Relaxed structures: TaMo

Films of TaMo with (010) faces were cut to different thicknesses. Each has the bulk's composition, and bare surfaces. Indices refer to the conventional cell of the ordered crystal (Cmmm). On the cubic axes of the simpler crystal in which Mo and Ta aren't told apart, (010) is of the type {110}. The in-plane lattice was held at the bulk's, and all atoms relaxed.

The (010) surface of TaMo (Cmmm), 11.7 Å film, relaxed in PBE (VASP):
10
Lattice="4.4818 0 0 0 3.2386 0 0 0 22.3221" pbc="T T F"
Ta 0 1.619 6.502
Mo 2.241 0 6.646
Ta 0 0 8.822
Mo 2.241 1.619 8.831
Mo 2.241 0 11.161
Ta 0 1.619 11.161
Ta 0 0 13.501
Mo 2.241 1.619 13.491
Mo 2.241 0 15.676
Ta 0 1.619 15.82
